Relaxed structures: SrGaB2O6

Biaxial strain was applied to SrGaB2O6 in the (0001) plane. Positive strain is tensile. Indices refer to the conventional cell of the ordered crystal (R-3). The atoms and the rest of the lattice relaxed, so that the only stress is the imposed one.

SrGaB2O6 (R-3), relaxed in r2SCAN+D4:
{"group": "R-3", "cell": {"a": 4.85, "c": 16.567}, "sites": [["B", "6c", 0, 0, 0.2332], ["Ga", "3b", 0, 0, 0.5], ["O", "18f", 0.0283, 0.6113, 0.9035], ["Sr", "3a", 0, 0, 0]]}

SrGaB2O6 (R-3), -1% biaxial strain in the (0001) plane, relaxed in r2SCAN:
{"group": "R-3", "cell": {"a": 4.808, "c": 16.866}, "sites": [["B", "6c", 0, 0, 0.2325], ["Ga", "3b", 0, 0, 0.5], ["O", "18f", 0.0277, 0.6157, 0.9029], ["Sr", "3a", 0, 0, 0]]}

SrGaB2O6 (R-3), -1% biaxial strain in the (0001) plane, relaxed in PBEsol:
{"group": "R-3", "cell": {"a": 4.8, "c": 16.842}, "sites": [["B", "6c", 0, 0, 0.2324], ["Ga", "3b", 0, 0, 0.5], ["O", "18f", 0.0277, 0.6197, 0.9031], ["Sr", "3a", 0, 0, 0]]}

SrGaB2O6 (R-3), -1% biaxial strain in the (0001) plane, relaxed in r2SCAN+D4:
{"group": "R-3", "cell": {"a": 4.801, "c": 16.793}, "sites": [["B", "6c", 0, 0, 0.2327], ["Ga", "3b", 0, 0, 0.5], ["O", "18f", 0.0275, 0.4118, 0.903], ["Sr", "3a", 0, 0, 0]]}

SrGaB2O6 (R-3), -1% biaxial strain in the (0001) plane, relaxed in HSE06:
{"group": "R-3", "cell": {"a": 4.799, "c": 17.001}, "sites": [["B", "6c", 0, 0, 0.2321], ["Ga", "3b", 0, 0, 0.5], ["O", "18f", 0.0289, 0.4105, 0.9025], ["Sr", "3a", 0, 0, 0]]}

SrGaB2O6 (R-3), -0.5% biaxial strain in the (0001) plane, relaxed in r2SCAN:
{"group": "R-3", "cell": {"a": 4.832, "c": 16.747}, "sites": [["B", "6c", 0, 0, 0.2328], ["Ga", "3b", 0, 0, 0.5], ["O", "18f", 0.0281, 0.6134, 0.9031], ["Sr", "3a", 0, 0, 0]]}

SrGaB2O6 (R-3), -0.5% biaxial strain in the (0001) plane, relaxed in PBEsol:
{"group": "R-3", "cell": {"a": 4.825, "c": 16.724}, "sites": [["B", "6c", 0, 0, 0.2327], ["Ga", "3b", 0, 0, 0.5], ["O", "18f", 0.0282, 0.4107, 0.9033], ["Sr", "3a", 0, 0, 0]]}

SrGaB2O6 (R-3), -0.5% biaxial strain in the (0001) plane, relaxed in r2SCAN+D4:
{"group": "R-3", "cell": {"a": 4.826, "c": 16.679}, "sites": [["B", "6c", 0, 0, 0.2329], ["Ga", "3b", 0, 0, 0.5], ["O", "18f", 0.0279, 0.6135, 0.9033], ["Sr", "3a", 0, 0, 0]]}

SrGaB2O6 (R-3), -0.5% biaxial strain in the (0001) plane, relaxed in HSE06:
{"group": "R-3", "cell": {"a": 4.823, "c": 16.895}, "sites": [["B", "6c", 0, 0, 0.2323], ["Ga", "3b", 0, 0, 0.5], ["O", "18f", 0.0293, 0.6163, 0.9027], ["Sr", "3a", 0, 0, 0]]}

SrGaB2O6 (R-3), +0.5% biaxial strain in the (0001) plane, relaxed in r2SCAN:
{"group": "R-3", "cell": {"a": 4.881, "c": 16.514}, "sites": [["B", "6c", 0, 0, 0.2334], ["Ga", "3b", 0, 0, 0.5], ["O", "18f", 0.0289, 0.6088, 0.9036], ["Sr", "3a", 0, 0, 0]]}

SrGaB2O6 (R-3), +0.5% biaxial strain in the (0001) plane, relaxed in PBEsol:
{"group": "R-3", "cell": {"a": 4.873, "c": 16.494}, "sites": [["B", "6c", 0, 0, 0.2332], ["Ga", "3b", 0, 0, 0.5], ["O", "18f", 0.0291, 0.6133, 0.9038], ["Sr", "3a", 0, 0, 0]]}

SrGaB2O6 (R-3), +0.5% biaxial strain in the (0001) plane, relaxed in r2SCAN+D4:
{"group": "R-3", "cell": {"a": 4.874, "c": 16.454}, "sites": [["B", "6c", 0, 0, 0.2334], ["Ga", "3b", 0, 0, 0.5], ["O", "18f", 0.0288, 0.4197, 0.9037], ["Sr", "3a", 0, 0, 0]]}

SrGaB2O6 (R-3), +0.5% biaxial strain in the (0001) plane, relaxed in HSE06:
{"group": "R-3", "cell": {"a": 4.871, "c": 16.682}, "sites": [["B", "6c", 0, 0, 0.2328], ["Ga", "3b", 0, 0, 0.5], ["O", "18f", 0.0302, 0.6122, 0.9031], ["Sr", "3a", 0, 0, 0]]}

SrGaB2O6 (R-3), +1% biaxial strain in the (0001) plane, relaxed in r2SCAN:
{"group": "R-3", "cell": {"a": 4.905, "c": 16.4}, "sites": [["B", "6c", 0, 0, 0.2337], ["Ga", "3b", 0, 0, 0.5], ["O", "18f", 0.0293, 0.6066, 0.9039], ["Sr", "3a", 0, 0, 0]]}

SrGaB2O6 (R-3), +1% biaxial strain in the (0001) plane, relaxed in PBEsol:
{"group": "R-3", "cell": {"a": 4.897, "c": 16.377}, "sites": [["B", "6c", 0, 0, 0.2335], ["Ga", "3b", 0, 0, 0.5], ["O", "18f", 0.0295, 0.6113, 0.904], ["Sr", "3a", 0, 0, 0]]}

SrGaB2O6 (R-3), +1% biaxial strain in the (0001) plane, relaxed in r2SCAN+D4:
{"group": "R-3", "cell": {"a": 4.898, "c": 16.343}, "sites": [["B", "6c", 0, 0, 0.2337], ["Ga", "3b", 0, 0, 0.5], ["O", "18f", 0.0292, 0.4223, 0.904], ["Sr", "3a", 0, 0, 0]]}

SrGaB2O6 (R-3), +1% biaxial strain in the (0001) plane, relaxed in HSE06:
{"group": "R-3", "cell": {"a": 4.896, "c": 16.578}, "sites": [["B", "6c", 0, 0, 0.233], ["Ga", "3b", 0, 0, 0.5], ["O", "18f", 0.0307, 0.6102, 0.9033], ["Sr", "3a", 0, 0, 0]]}

SrGaB2O6 (R-3), +1% biaxial strain in the (0001) plane, other dimensions held, relaxed in r2SCAN:
{"group": "R-3", "cell": {"a": 4.905, "c": 16.633}, "sites": [["B", "6c", 0, 0, 0.233], ["Ga", "3b", 0, 0, 0.5], ["O", "18f", 0.0295, 0.6079, 0.9033], ["Sr", "3a", 0, 0, 0]]}

SrGaB2O6 (R-3), +1% biaxial strain in the (0001) plane, other dimensions held, relaxed in PBEsol:
{"group": "R-3", "cell": {"a": 4.897, "c": 16.609}, "sites": [["B", "6c", 0, 0, 0.2329], ["Ga", "3b", 0, 0, 0.5], ["O", "18f", 0.0297, 0.6125, 0.9035], ["Sr", "3a", 0, 0, 0]]}

SrGaB2O6 (R-3), +1% biaxial strain in the (0001) plane, other dimensions held, relaxed in HSE06:
{"group": "R-3", "cell": {"a": 4.896, "c": 16.789}, "sites": [["B", "6c", 0, 0, 0.2325], ["Ga", "3b", 0, 0, 0.5], ["O", "18f", 0.0308, 0.6111, 0.9028], ["Sr", "3a", 0, 0, 0]]}
